Relaxed structures from a DFT study of S on O's site in LiTaO3 (R3c)

They can include metastable forms and reference structures, such as a clean host or a free molecule. Learned potentials proposed many of the starting structures, and made any amorphous part.

A periodic cell (Li38O113STa38, charge +3, atomic moments summing to 0.8 μB), relaxed in r2SCAN:
190
Lattice="7.706 10.3812 4.6005 12.8434 -1.483 -4.6005 -5.1374 11.8642 -4.6005" pbc="T T T"
O 8.5 8.821 -7.612
O 6.15 10.404 -7.63
O 8.644 11.578 -7.585
Li 8.024 13.345 -7.125
Li 10.439 8.838 -6.9
Li 5.103 8.854 -6.851
Ta 7.899 10.121 -6.416
Ta 10.268 5.949 -6.194
Ta 2.535 10.382 -6.207
Ta 10.275 14.846 -6.185
S 6.301 12.01 -5.864
O 9.159 13.492 -5.296
O 12.178 2.99 -5.209
O 9.261 4.621 -5.235
O 6.8 5.708 -5.203
O 11.897 5.719 -5.206
O 4.539 7.473 -5.238
O 9.613 7.483 -5.249
O 1.536 9.057 -5.245
O 6.732 9.149 -5.247
O 11.83 9.055 -5.233
O 4.15 10.115 -5.218
O -0.929 10.188 -5.206
O 9.357 10.212 -5.235
O 1.932 11.92 -5.219
O 12.187 11.907 -5.201
O 4.071 13.565 -5.213
O 11.902 14.597 -5.218
O 9.612 16.339 -5.204
O 11.833 17.933 -5.238
O 6.735 14.671 -5.13
Li 10.25 3.051 -4.699
Li 2.59 7.43 -4.571
Li 12.848 7.418 -4.575
Li -0.001 11.848 -4.564
Li 10.232 11.891 -4.585
Li 12.782 16.269 -4.56
Li 7.692 16.413 -4.575
Li 7.71 7.408 -4.527
Li 4.674 11.768 -4.349
Ta 10.176 -0.191 -4.087
Ta 15.375 17.656 -3.989
Ta 7.732 4.443 -3.879
Ta 12.844 4.455 -3.906
Ta 0.025 8.925 -3.865
Ta 5.145 8.898 -3.889
Ta 10.278 8.899 -3.877
Ta -2.505 13.325 -3.918
Ta 12.843 13.337 -3.871
Ta 2.496 13.377 -3.883
Ta 10.275 17.787 -3.872
Ta 7.758 13.52 -3.806
O 8.782 3.08 -2.951
O 13.895 3.151 -2.966
O 5.751 10.484 -2.98
O 8.684 12.043 -2.995
O 16.42 16.436 -2.961
O 8.674 -0.209 -2.905
O 5.786 1.532 -2.93
O 3.57 3.126 -2.936
O 11.208 4.118 -2.918
O 6.079 4.233 -2.921
O 3.22 5.98 -2.919
O 8.373 5.957 -2.905
O 13.459 5.97 -2.925
O 1.013 7.588 -2.923
O 6.169 7.583 -2.95
O 11.273 7.576 -2.935
O -1.632 8.677 -2.92
O 3.514 8.684 -2.916
O 8.627 8.683 -2.933
O 13.77 8.68 -2.92
O 0.663 10.448 -2.914
O 10.902 10.436 -2.931
O 16.077 10.416 -2.901
O -1.55 12.002 -2.93
O 13.86 12.027 -2.9
O 3.522 12.071 -2.894
O 16.355 13.123 -2.905
O 0.876 13.172 -2.91
O 6.095 13.153 -2.927
O 11.188 13.153 -2.925
O -1.954 14.851 -2.91
O 3.222 14.889 -2.923
O 8.447 14.927 -2.868
O 13.497 14.875 -2.925
O 1.009 16.458 -2.948
O 6.164 16.488 -2.929
O 11.299 16.481 -2.923
O 3.5 17.593 -2.911
O 8.627 17.601 -2.91
O 13.795 17.588 -2.921
O 10.906 19.333 -2.942
O 11.186 1.152 -2.518
Li 7.738 1.475 -2.279
Li 0.01 5.947 -2.291
Li 5.152 5.948 -2.308
Li 15.382 5.937 -2.274
Li 10.294 5.964 -2.272
Li 7.697 10.397 -2.313
Li 12.831 10.375 -2.278
Li 5.161 14.84 -2.269
Li 15.429 14.801 -2.256
Li 7.721 19.306 -2.262
Li 2.584 10.39 -2.246
Li -0.032 14.84 -2.241
Li 10.347 14.853 -2.208
Ta 0.008 2.974 -1.594
Ta 5.136 2.96 -1.626
Ta 2.573 7.417 -1.581
Ta 7.714 7.42 -1.574
Ta 12.834 7.417 -1.588
Ta 0.006 11.874 -1.556
Ta 5.143 11.889 -1.571
Ta 10.258 11.879 -1.599
Ta 15.41 11.854 -1.583
Ta 2.588 16.256 -1.608
Ta 12.871 16.305 -1.579
Ta 5.142 20.758 -1.577
Ta 10.215 3.063 -1.508
Ta 7.695 16.384 -1.531
O 1.924 0.043 -0.65
O 11.799 6.09 -0.652
O 17.26 8.873 -0.65
O 9.248 10.557 -0.651
O 1.868 17.813 -0.656
O 4.12 19.403 -0.682
O 4.138 1.626 -0.645
O 1.629 2.747 -0.609
O 6.755 2.786 -0.612
O 4.464 4.483 -0.63
O 9.574 4.532 -0.597
O 1.543 6.093 -0.641
O 6.688 6.093 -0.639
O 4.211 7.201 -0.613
O 9.348 7.223 -0.6
O 14.473 7.17 -0.633
O 7.045 8.945 -0.632
O 1.934 8.952 -0.625
O 12.197 8.952 -0.636
O 14.415 10.537 -0.623
O 19.516 10.546 -0.62
O 4.136 10.56 -0.628
O 1.645 11.666 -0.599
O 6.776 11.662 -0.618
O 11.902 11.66 -0.635
O 17.087 11.666 -0.553
O 4.5 13.42 -0.632
O 9.621 13.409 -0.634
O 14.793 13.38 -0.611
O 1.56 14.983 -0.621
O 6.708 15.011 -0.632
O 11.834 15.003 -0.63
O 4.208 16.116 -0.614
O 9.346 16.142 -0.591
O 7.031 17.876 -0.602
O 1.644 20.549 -0.631
Li 2.527 4.444 0.02
Li 15.292 8.831 0.009
Li 5.125 8.901 -0.037
Li 10.268 8.929 0.013
Li 2.588 13.348 0.036
Li 7.701 13.355 0.028
Li 12.843 13.353 -0.001
Li 5.145 17.806 0.045
Li 7.668 4.487 0.051
Ta 5.115 5.867 0.671
Ta 2.574 10.375 0.723
Ta 7.71 10.372 0.709
Ta 12.822 10.393 0.702
Ta 5.15 14.845 0.724
Ta 10.27 14.844 0.719
Ta 10.289 5.978 0.756
O 3.497 5.715 1.701
O 5.808 7.424 1.663
O 10.966 7.478 1.681
O 3.584 9.036 1.657
O 8.726 9.055 1.651
O 13.847 9.067 1.652
O 6.063 10.157 1.688
O 11.192 10.172 1.666
O 8.338 11.898 1.687
O 6.151 13.506 1.658
O 8.627 14.62 1.689
O 5.794 16.363 1.687
Li 5.179 11.862 2.145
Li 7.762 7.404 2.248
Li 10.263 11.851 2.292
Ta 5.173 8.764 2.926
Li 7.722 10.393 4.418

A periodic cell (Li16O47STa16, charge +2), relaxed in r2SCAN:
80
Lattice="5.1374 -8.8982 0 -5.1374 -8.8982 0 -5.1374 -2.9661 -9.201" pbc="T T T"
Li -7.701 -16.276 -9.174
Li -2.602 -16.288 -9.19
Ta -5.149 -14.825 -8.503
Ta -5.13 -6.017 -8.549
Ta -7.734 -10.36 -8.434
Ta -2.548 -10.391 -8.429
O -4.505 -13.294 -7.569
O -1.48 -11.751 -7.562
O -4.073 -7.272 -7.57
O -4.34 -4.502 -7.575
O -4.096 -16.15 -7.544
O -6.749 -15.08 -7.491
O -1.6 -15.077 -7.503
O -6.724 -11.734 -7.535
O -4.177 -10.6 -7.455
O -4.215 -19.482 -7.395
O -7.027 -8.888 -7.444
O -1.862 -8.913 -7.425
Li -2.577 -13.349 -6.983
Li -5.093 -17.725 -6.945
Li -5.068 -8.901 -6.84
Li -2.467 -4.537 -6.832
Ta 0.109 -12.153 -6.328
Ta -2.583 -16.37 -6.208
Ta -5.207 -11.903 -6.227
Ta -2.563 -7.428 -6.156
O -0.982 -13.369 -5.335
O -3.558 -12.227 -5.266
O -3.692 -8.655 -5.257
O -3.642 -17.66 -5.22
O -3.276 -14.848 -5.19
O -6.183 -13.222 -5.247
O -5.705 -10.372 -5.169
O -3.177 -5.893 -5.195
O -3.504 -3.195 -5.187
O -0.93 -7.703 -5.146
O -6.123 -7.61 -5.148
Li -3.384 -10.43 -4.8
S -1.204 -10.697 -4.707
Li 2.53 -10.414 -4.56
Li -0.09 -5.917 -4.594
Li -5.08 -5.959 -4.528
Ta -2.611 -13.489 -4.009
Ta -5.201 -8.816 -3.846
Ta -2.54 -4.441 -3.84
Ta 0.072 -8.762 -3.732
O -1.632 -11.654 -3.358
O -4.046 -10.171 -2.987
O -1.648 -17.969 -2.858
O -1.533 -14.622 -2.91
O 0.965 -13.56 -2.875
O -4.109 -13.494 -2.851
O 1.041 -10.177 -2.884
O -4.471 -7.345 -2.886
O -1.477 -5.753 -2.92
O -1.894 -2.896 -2.916
O 0.787 -7.266 -2.842
O -1.52 -8.924 -2.657
Li -5.071 -11.81 -2.327
Li -2.547 -7.289 -2.25
Li 0.103 -11.846 -2.229
Li 2.644 -7.377 -2.138
Ta 0 -14.807 -1.557
Ta -2.593 -10.249 -1.57
Ta 2.58 -10.382 -1.544
Ta 0.037 -5.924 -1.521
O -3.553 -11.699 -0.724
O -1.019 -16.133 -0.622
O -0.663 -13.288 -0.625
O 1.567 -11.718 -0.627
O -0.949 -10.638 -0.646
O 1.942 -8.856 -0.571
O -3.276 -8.846 -0.552
O -1.007 -7.201 -0.56
O -3.502 -6.144 -0.55
O -0.677 -4.385 -0.629
O -0.902 -1.681 -0.591
O 1.656 -6.123 -0.526
Li 5.053 -8.876 -0.059
Li 0 -8.905 -0.001

A periodic cell (Li38O113STa38, charge +4), relaxed in r2SCAN:
190
Lattice="7.706 10.3812 4.6005 12.8434 -1.483 -4.6005 -5.1374 11.8642 -4.6005" pbc="T T T"
O 8.458 8.835 -7.578
O 8.602 11.671 -7.462
O 6.129 10.649 -7.387
Li 5.084 8.926 -7.024
Li 10.415 8.852 -6.862
Ta 7.831 10.128 -6.447
Ta 10.335 14.903 -6.286
Ta 10.244 5.949 -6.166
Ta 2.458 10.304 -6.228
Li 4.685 11.849 -5.942
O 4.153 10.102 -5.287
O 9.357 13.433 -5.266
O 4.049 13.536 -5.287
O 12.179 3.004 -5.196
O 9.247 4.615 -5.229
O 6.77 5.733 -5.219
O 11.897 5.724 -5.215
O 4.451 7.415 -5.235
O 9.601 7.482 -5.232
O 1.515 8.994 -5.235
O 6.69 9.137 -5.246
O 11.811 9.071 -5.24
O -0.939 10.166 -5.219
O 9.292 10.205 -5.216
O 1.929 11.85 -5.195
O 12.202 11.909 -5.228
O 6.786 14.432 -5.203
O 11.922 14.615 -5.244
O 9.587 16.313 -5.217
O 11.81 17.927 -5.235
Li 10.243 2.996 -4.595
Li 2.483 7.357 -4.553
Li 12.812 7.418 -4.575
Li 10.328 11.771 -4.615
Li -0.025 11.861 -4.568
Li 12.763 16.284 -4.62
Li 7.658 16.376 -4.578
Li 7.709 7.421 -4.527
Ta 5.05 8.763 -4.059
S 6.067 11.858 -4.134
Ta 10.243 0 -3.996
Ta 15.353 17.627 -4.005
Ta 7.689 4.46 -3.877
Ta 12.849 4.482 -3.899
Ta -0.025 8.894 -3.865
Ta 10.271 8.916 -3.881
Ta -2.567 13.336 -3.888
Ta 2.574 13.28 -3.904
Ta 12.805 13.319 -3.913
Ta 8.034 13.488 -3.942
Ta 10.231 17.759 -3.891
O 5.972 10.619 -3.114
O 6.138 7.648 -2.954
O 6.047 13.059 -3.041
O 16.414 16.434 -2.955
O 6.159 16.46 -2.951
O 10.878 19.308 -2.959
O 8.657 -0.223 -2.876
O 5.763 1.521 -2.909
O 10.878 1.473 -2.881
O 3.555 3.13 -2.913
O 8.728 3.146 -2.936
O 13.859 3.142 -2.94
O 6.051 4.231 -2.909
O 11.221 4.221 -2.89
O 3.211 6.005 -2.938
O 8.324 5.998 -2.931
O 13.47 6.003 -2.933
O 1.01 7.592 -2.921
O 11.254 7.585 -2.929
O -1.663 8.679 -2.914
O 3.524 8.738 -2.911
O 8.625 8.702 -2.916
O 13.725 8.708 -2.905
O 0.63 10.424 -2.92
O 16.04 10.424 -2.924
O 10.903 10.454 -2.942
O -1.576 12.026 -2.915
O 3.583 12.001 -2.86
O 8.704 12.037 -2.913
O 13.84 12.026 -2.93
O 0.923 13.116 -2.93
O 16.333 13.142 -2.91
O 11.187 13.161 -2.92
O 3.228 14.834 -2.929
O -1.936 14.883 -2.949
O 8.446 14.93 -2.887
O 13.505 14.866 -2.94
O 1.003 16.451 -2.949
O 11.279 16.465 -2.938
O 3.475 17.563 -2.929
O 8.598 17.584 -2.91
O 13.768 17.605 -2.916
Li 12.834 1.533 -2.67
Li 7.679 1.511 -2.319
Li 5.132 5.941 -2.292
Li 10.261 5.94 -2.275
Li 0.014 5.967 -2.26
Li 15.376 5.98 -2.276
Li 2.537 10.359 -2.332
Li 12.809 10.384 -2.265
Li -0.003 14.8 -2.311
Li 15.439 14.788 -2.251
Li 7.644 19.266 -2.294
Li 7.811 10.378 -2.179
Li 5.126 14.922 -2.246
Li 10.324 14.867 -2.155
Ta 12.877 16.227 -1.653
Ta -0.015 2.999 -1.604
Ta 5.129 2.957 -1.572
Ta 10.272 2.978 -1.611
Ta 2.576 7.434 -1.575
Ta 7.708 7.449 -1.598
Ta 12.802 7.416 -1.568
Ta 17.959 7.364 -1.596
Ta 0.023 11.856 -1.59
Ta 10.273 11.878 -1.565
Ta 15.367 11.862 -1.583
Ta 2.574 16.215 -1.636
Ta 5.131 20.751 -1.583
Ta 7.667 16.35 -1.541
Ta 5.005 11.867 -1.418
O 6.653 14.956 -0.682
O 4.093 19.415 -0.663
O 1.907 0.036 -0.613
O 4.1 1.639 -0.615
O 1.598 2.74 -0.601
O 6.749 2.729 -0.592
O 4.471 4.496 -0.62
O 9.646 4.476 -0.613
O 1.556 6.106 -0.634
O 6.687 6.099 -0.649
O 11.806 6.088 -0.633
O 4.214 7.208 -0.626
O 9.326 7.202 -0.613
O 14.458 7.175 -0.634
O 17.328 8.902 -0.589
O 1.918 8.953 -0.613
O 7.039 8.975 -0.646
O 12.172 8.954 -0.623
O 4.156 10.467 -0.572
O 14.399 10.537 -0.608
O 19.529 10.534 -0.64
O 9.246 10.56 -0.636
O 1.655 11.647 -0.614
O 6.735 11.68 -0.635
O 11.921 11.665 -0.62
O 17.042 11.663 -0.619
O 4.42 13.393 -0.579
O 9.627 13.41 -0.618
O 14.754 13.396 -0.62
O 1.556 14.962 -0.635
O 11.821 14.998 -0.635
O 4.208 16.09 -0.637
O 9.312 16.107 -0.595
O 1.869 17.78 -0.645
O 7.002 17.839 -0.595
O 1.623 20.533 -0.603
Li 2.548 4.436 -0.054
Li 7.707 4.426 -0.022
Li 15.372 8.85 -0.009
Li 10.248 8.906 0.032
Li 7.69 13.352 0.013
Li 5.109 17.807 0.035
Li 5.142 8.851 0.061
Li 2.514 13.35 0.107
Li 12.834 13.354 0.053
Ta 5.179 5.916 0.668
Ta 10.253 5.93 0.724
Ta 7.683 10.391 0.723
Ta 12.807 10.393 0.712
Ta 10.272 14.837 0.739
Ta 2.507 10.365 0.76
Ta 5.134 14.88 0.757
O 3.5 5.759 1.678
O 5.779 7.458 1.664
O 10.897 7.457 1.679
O 13.81 9.037 1.66
O 3.545 9.056 1.704
O 8.689 9.078 1.675
O 6.048 10.17 1.698
O 11.174 10.168 1.682
O 8.329 11.921 1.671
O 6.124 13.514 1.662
O 8.616 14.64 1.695
O 5.799 16.371 1.691
Li 7.723 7.41 2.233
Li 5.122 11.866 2.248
Li 10.254 11.864 2.32
Li 7.697 10.367 4.245

A periodic cell (Li16O47STa16, charge +4), relaxed in r2SCAN:
80
Lattice="5.1374 -8.8982 0 -5.1374 -8.8982 0 -5.1374 -2.9661 -9.201" pbc="T T T"
Li -5.144 -11.885 -9.081
Ta -5.175 -6.016 -8.623
Ta -5.166 -14.803 -8.455
Ta -7.657 -10.408 -8.473
Ta -2.624 -10.424 -8.455
Li -5.133 -17.776 -8.237
O -4.191 -19.585 -7.488
O -4.094 -16.14 -7.544
O -6.783 -15.104 -7.468
O -1.627 -14.93 -7.468
O -4.502 -13.301 -7.484
O -6.696 -11.741 -7.496
O -4.251 -10.614 -7.484
O -7.111 -8.866 -7.466
O -1.99 -8.845 -7.517
O -4.255 -7.314 -7.477
O -4.357 -4.562 -7.498
O -1.531 -11.638 -7.397
Li -7.55 -13.421 -6.831
Li -2.622 -13.229 -6.815
Li -5.23 -8.997 -6.814
Ta 0.126 -12.157 -6.368
Ta -2.497 -16.158 -6.296
Ta -2.777 -7.444 -6.269
Ta -5.165 -11.877 -6.155
S -0.051 -9.083 -5.937
O -3.748 -17.664 -5.231
O -3.242 -14.799 -5.189
O -6.174 -13.201 -5.194
O -1.009 -13.159 -5.201
O -3.521 -12.092 -5.178
O -5.808 -10.348 -5.185
O -3.604 -8.767 -5.185
O -0.855 -7.808 -5.223
O -6.134 -7.654 -5.186
O -3.191 -5.929 -5.195
O -3.536 -3.172 -5.165
Li -0.021 -14.854 -4.55
Li -5.121 -14.755 -4.585
Li -2.56 -1.563 -4.546
Li -2.828 -10.418 -4.399
Ta -2.583 -13.338 -3.871
Ta -5.21 -8.92 -3.859
Ta -2.562 -4.477 -3.855
Ta 0 -8.882 -3.502
O -1.713 -18.026 -2.896
O -1.584 -14.675 -2.912
O -4.225 -13.573 -2.87
O 0.922 -13.572 -2.899
O -1.945 -11.789 -2.926
O 0.955 -10.317 -2.853
O -4.166 -10.222 -2.878
O -1.716 -9.112 -2.873
O -4.519 -7.392 -2.911
O -1.55 -5.818 -2.913
O -1.933 -2.938 -2.88
O 0.736 -7.362 -2.793
Li -5.146 -11.867 -2.518
Li -0.029 -11.936 -2.217
Li -2.629 -7.412 -2.23
Li 2.629 -7.411 -2.18
Ta -0.022 -14.847 -1.667
Ta -2.62 -10.433 -1.521
Ta 2.586 -10.429 -1.53
Ta -0.009 -5.907 -1.541
O -1.031 -16.1 -0.56
O -0.598 -13.35 -0.559
O -3.587 -11.811 -0.594
O 1.561 -11.706 -0.583
O -0.954 -10.613 -0.587
O -3.224 -8.896 -0.586
O 1.937 -8.877 -0.574
O -1.021 -7.27 -0.606
O -0.774 -4.423 -0.57
O -0.894 -1.665 -0.56
O -3.582 -6.202 -0.537
O 1.594 -6.135 -0.543
Li -5.139 -8.818 -0.193
Li 2.419 -13.404 -0.078
Li -2.494 -13.421 -0.04

A periodic cell (Li16O47STa16, charge +4), relaxed in HSE06:
80
Lattice="5.1374 -8.8982 0 -5.1374 -8.8982 0 -5.1374 -2.9661 -9.201" pbc="T T T"
Li -2.636 -16.311 -9.134
Li -5.25 -11.941 -9.126
Ta -2.789 -10.396 -8.815
Ta -5.105 -14.841 -8.489
Ta -7.659 -10.356 -8.503
Ta -5.145 -6.024 -8.504
O -4.192 -19.534 -7.51
O -4.05 -16.114 -7.54
O -6.735 -15.224 -7.494
O -4.557 -13.315 -7.502
O -6.695 -11.693 -7.532
O -4.178 -10.592 -7.515
O -7.065 -8.858 -7.482
O -4.068 -7.284 -7.525
O -4.343 -4.493 -7.511
O -1.576 -15.032 -7.446
O -1.685 -11.631 -7.341
O -1.733 -9.22 -7.214
Li -4.889 -17.736 -7.012
Li -7.457 -13.446 -7.014
Li -2.659 -13.424 -6.823
Li -5.112 -8.916 -6.839
Ta 0.307 -12.066 -6.306
Ta -2.548 -16.314 -6.17
Ta -5.172 -11.836 -6.176
S -1.666 -10.471 -6.215
Ta -2.613 -7.349 -6.086
O -3.672 -17.633 -5.245
O -3.156 -14.772 -5.208
O -6.19 -13.186 -5.239
O -0.948 -12.985 -5.207
O -3.583 -12.134 -5.171
O -5.772 -10.322 -5.2
O -3.622 -8.686 -5.184
O -3.231 -5.861 -5.175
O -0.968 -7.718 -5.139
O -6.103 -7.613 -5.149
O -3.422 -3.099 -5.129
Li -5.101 -14.749 -4.753
Li -2.567 -19.183 -4.597
Li -0.04 -14.807 -4.488
Li -2.941 -10.433 -4.305
Ta -2.56 -13.318 -3.878
Ta -5.169 -8.867 -3.857
Ta -2.533 -4.437 -3.847
Ta 0.093 -8.741 -3.749
O 1.011 -10.219 -2.969
O -1.667 -18.017 -2.885
O -1.507 -14.605 -2.944
O -4.186 -13.568 -2.88
O 0.982 -13.558 -2.883
O -1.971 -11.769 -2.936
O -4.153 -10.161 -2.872
O -1.581 -9.152 -2.946
O -4.535 -7.366 -2.865
O -1.542 -5.803 -2.919
O 0.759 -7.334 -2.805
O -1.858 -2.95 -2.85
Li -2.423 -16.258 -2.568
Li -5.031 -11.826 -2.33
Li -0.015 -11.847 -2.327
Li -2.612 -7.476 -2.312
Ta 0.016 -14.798 -1.562
Ta 2.608 -10.469 -1.616
Ta -2.553 -10.368 -1.564
Ta -0.081 -5.855 -1.612
O -3.153 -8.805 -0.654
O -1.068 -16.13 -0.604
O -0.648 -13.306 -0.604
O -3.625 -11.664 -0.639
O 1.545 -11.695 -0.632
O -0.966 -10.624 -0.562
O 1.831 -8.883 -0.627
O -0.959 -7.216 -0.598
O -3.515 -6.134 -0.568
O 1.624 -5.999 -0.555
O -0.697 -4.384 -0.591
O -0.982 -1.655 -0.512
Li -5.085 -8.855 -0.322
Li -2.544 -13.173 -0.063

A periodic cell (Li16O47STa16, charge +3, net moment 1 μB), relaxed in HSE06:
80
Lattice="5.1374 -8.8982 0 -5.1374 -8.8982 0 -5.1374 -2.9661 -9.201" pbc="T T T"
Li -5.231 -11.928 -9.155
Li -2.625 -16.305 -9.15
Ta -2.658 -10.553 -8.632
Ta -5.118 -14.826 -8.487
Ta -7.65 -10.361 -8.505
Ta -5.136 -6.041 -8.522
O -4.044 -16.107 -7.56
O -1.526 -11.797 -7.593
O -4.317 -4.514 -7.553
O -4.162 -19.555 -7.528
O -6.739 -15.205 -7.488
O -1.566 -15.04 -7.459
O -4.547 -13.312 -7.504
O -6.67 -11.693 -7.539
O -4.151 -10.599 -7.46
O -7.066 -8.866 -7.475
O -4.056 -7.295 -7.533
Li -4.827 -17.773 -7.119
O -1.662 -9.214 -7.081
Li -7.489 -13.415 -6.976
Li -2.603 -13.369 -6.852
Li -5.099 -8.916 -6.836
Ta 0.211 -12.101 -6.371
Ta -2.561 -16.297 -6.171
Ta -5.177 -11.841 -6.166
Ta -2.617 -7.332 -6.076
S -1.43 -10.231 -5.848
O -3.683 -17.616 -5.268
O -3.177 -14.772 -5.205
O -6.203 -13.184 -5.242
O -0.973 -13.067 -5.229
O -3.581 -12.141 -5.175
O -5.774 -10.327 -5.183
O -3.645 -8.663 -5.184
O -6.11 -7.606 -5.152
O -3.258 -5.852 -5.171
O -3.501 -3.137 -5.169
O -0.988 -7.587 -5.075
Li -2.623 -19.23 -4.649
Li -5.12 -14.727 -4.642
Li -0.046 -14.799 -4.483
Li -3.056 -10.474 -4.347
Ta -2.551 -13.326 -3.883
Ta -5.194 -8.842 -3.842
Ta 0.069 -8.74 -3.777
Ta -2.54 -4.445 -3.839
O -1.965 -11.753 -2.968
O 1.004 -10.205 -2.982
O -1.676 -17.974 -2.859
O -1.511 -14.609 -2.929
O -4.159 -13.574 -2.856
O 0.972 -13.543 -2.875
O -4.168 -10.154 -2.873
O -1.57 -9.108 -2.889
O -4.518 -7.349 -2.872
O -1.513 -5.744 -2.893
O -1.878 -2.917 -2.894
O 0.763 -7.34 -2.821
Li -2.444 -16.239 -2.353
Li -5.059 -11.832 -2.307
Li -0.016 -11.836 -2.328
Li -2.569 -7.424 -2.293
Ta 0.02 -14.796 -1.556
Ta 2.6 -10.462 -1.63
Ta -2.565 -10.36 -1.574
Ta 0.03 -5.899 -1.548
O -3.607 -11.693 -0.659
O -1.047 -16.102 -0.598
O -0.648 -13.303 -0.597
O 1.538 -11.687 -0.643
O -0.969 -10.622 -0.572
O 1.858 -8.901 -0.598
O -3.174 -8.822 -0.639
O -0.966 -7.238 -0.613
O -3.502 -6.129 -0.566
O -0.671 -4.418 -0.581
O -0.963 -1.711 -0.57
O 1.655 -6.108 -0.494
Li -5.115 -8.864 -0.18
Li -2.554 -13.245 -0.079

A periodic cell (Li16O47STa16, charge +2), relaxed in HSE06:
80
Lattice="5.1374 -8.8982 0 -5.1374 -8.8982 0 -5.1374 -2.9661 -9.201" pbc="T T T"
Li -2.603 -16.305 -9.161
Li -5.213 -11.908 -9.165
Ta -2.587 -10.595 -8.563
Ta -5.123 -14.828 -8.493
Ta -7.677 -10.367 -8.493
Ta -5.12 -6.047 -8.53
O -1.499 -11.88 -7.707
O -4.048 -16.111 -7.567
O -4.34 -4.504 -7.59
O -4.168 -19.556 -7.529
O -6.746 -15.209 -7.512
O -1.568 -15.045 -7.488
O -4.546 -13.314 -7.513
O -6.671 -11.694 -7.546
O -4.138 -10.612 -7.457
O -7.066 -8.867 -7.483
O -4.049 -7.302 -7.543
Li -4.824 -17.773 -7.039
Li -7.536 -13.403 -6.951
O -1.628 -9.255 -6.969
Li -2.598 -13.381 -6.873
Li -5.091 -8.919 -6.853
Ta 0.134 -12.116 -6.37
Ta -2.553 -16.288 -6.173
Ta -5.179 -11.844 -6.177
Ta -2.589 -7.346 -6.075
S -1.242 -10.169 -5.621
O -3.649 -17.58 -5.26
O -6.216 -13.175 -5.252
O -3.18 -14.767 -5.214
O -0.99 -13.151 -5.245
O -3.588 -12.154 -5.183
O -5.773 -10.325 -5.194
O -3.636 -8.664 -5.18
O -6.09 -7.601 -5.17
O -3.263 -5.859 -5.188
O -3.545 -3.155 -5.194
O -0.977 -7.461 -5.059
Li 2.487 -10.347 -4.651
Li -5.115 -14.706 -4.587
Li -0.041 -14.809 -4.493
Li -3.054 -10.492 -4.394
Ta -2.559 -13.331 -3.878
Ta -5.19 -8.841 -3.852
Ta -2.554 -4.452 -3.853
Ta 0.018 -8.743 -3.811
O -1.952 -11.747 -2.984
O 0.982 -10.182 -2.997
O -1.673 -17.965 -2.871
O -1.529 -14.621 -2.918
O -4.163 -13.557 -2.861
O 0.95 -13.544 -2.89
O -4.158 -10.159 -2.895
O -4.519 -7.348 -2.878
O 0.741 -7.309 -2.856
O -1.529 -5.711 -2.88
O -1.914 -2.898 -2.935
O -1.575 -9.052 -2.828
Li -2.485 -16.25 -2.305
Li -5.09 -11.835 -2.297
Li -0.017 -11.831 -2.324
Li -2.567 -7.386 -2.258
Ta 0.016 -14.796 -1.562
Ta 2.588 -10.442 -1.638
Ta -2.566 -10.349 -1.577
Ta 0.065 -5.934 -1.534
O -3.593 -11.699 -0.669
O 1.532 -11.683 -0.657
O -1.033 -16.085 -0.581
O -0.648 -13.293 -0.614
O -0.968 -10.615 -0.581
O 1.88 -8.888 -0.611
O -3.197 -8.832 -0.629
O -0.976 -7.237 -0.611
O -3.497 -6.129 -0.583
O -0.651 -4.424 -0.593
O -0.959 -1.748 -0.63
O 1.665 -6.126 -0.492
Li -2.557 -13.257 -0.081
Li -5.142 -8.9 -0.123

A periodic cell (Li16O47STa16, charge +1, net moment 1 μB), relaxed in HSE06:
80
Lattice="5.1374 -8.8982 0 -5.1374 -8.8982 0 -5.1374 -2.9661 -9.201" pbc="T T T"
Li -7.679 -16.294 -9.156
Li -2.608 -16.311 -9.169
Li -5.131 -11.875 -9.184
Ta -5.136 -14.823 -8.494
Ta -7.7 -10.383 -8.487
Ta -2.533 -10.43 -8.456
Ta -5.141 -6.042 -8.541
O -1.491 -11.799 -7.64
O -4.341 -4.502 -7.62
O -4.188 -19.531 -7.502
O -4.094 -16.132 -7.542
O -6.75 -15.107 -7.514
O -1.596 -15.05 -7.509
O -4.518 -13.308 -7.53
O -6.692 -11.704 -7.532
O -4.164 -10.62 -7.486
O -7.075 -8.87 -7.492
O -4.096 -7.273 -7.543
O -1.871 -8.926 -7.435
Li -5.032 -17.777 -7.051
Li -7.566 -13.432 -6.889
Li -2.589 -13.359 -6.89
Li -5.107 -8.914 -6.853
Ta 0.145 -12.142 -6.365
Ta -2.584 -16.318 -6.181
Ta -5.173 -11.867 -6.199
Ta -2.553 -7.429 -6.143
O -0.969 -13.219 -5.267
O -3.617 -17.602 -5.211
O -3.19 -14.787 -5.214
O -6.174 -13.186 -5.24
O -3.557 -12.169 -5.224
S -1.09 -10.367 -5.237
O -5.74 -10.344 -5.198
O -3.635 -8.682 -5.213
O -6.091 -7.615 -5.196
O -3.198 -5.887 -5.223
O -3.502 -3.189 -5.224
O -0.94 -7.57 -5.121
Li -5.127 -14.755 -4.597
Li 2.518 -10.388 -4.59
Li -3.151 -10.475 -4.503
Li -5.119 -5.942 -4.541
Ta -2.567 -13.353 -3.885
Ta -5.196 -8.832 -3.865
Ta -2.546 -4.464 -3.863
Ta 0.053 -8.752 -3.751
O -1.94 -11.769 -2.979
O -1.66 -17.983 -2.895
O -1.541 -14.633 -2.917
O 0.948 -13.555 -2.912
O -4.173 -13.531 -2.885
O 1.002 -10.179 -2.925
O -4.132 -10.148 -2.916
O -4.502 -7.343 -2.911
O 0.77 -7.264 -2.865
O -1.526 -5.746 -2.901
O -1.941 -2.907 -2.935
O -1.541 -9.005 -2.76
Li -5.124 -11.818 -2.313
Li 0.006 -11.843 -2.32
Li -2.571 -7.379 -2.255
Li -2.491 -16.278 -2.194
Ta 0.007 -14.806 -1.576
Ta -2.565 -10.367 -1.582
Ta 2.575 -10.391 -1.572
Ta 0.051 -5.927 -1.544
O -3.575 -11.709 -0.671
O -1.013 -16.12 -0.634
O -0.632 -13.297 -0.617
O 1.559 -11.693 -0.629
O -0.944 -10.613 -0.602
O 1.94 -8.852 -0.618
O -3.202 -8.849 -0.612
O -0.979 -7.218 -0.594
O -3.501 -6.146 -0.593
O -0.668 -4.402 -0.626
O -0.928 -1.72 -0.63
O 1.649 -6.128 -0.543
Li -5.158 -8.897 -0.112
